Relaxed structures: NiAg

The crystal structure of NiAg was changed from Cmmm to CsCl type or CuPt type. The composition was held, and the atoms and the lattice relaxed within each structure's symmetry.

NiAg (Pm-3m), spin-polarized, relaxed in PBE (SIESTA):
{"group": "Pm-3m", "cell": {"a": 3.066}, "sites": [["Ag", "1b", 0.5, 0.5, 0.5], ["Ni", "1a", 0, 0, 0]]}

NiAg (R-3m), relaxed in PBEsol (VASP):
{"group": "R-3m", "cell": {"a": 2.69, "c": 12.956}, "sites": [["Ag", "3b", 0, 0, 0.5], ["Ni", "3a", 0, 0, 0]]}
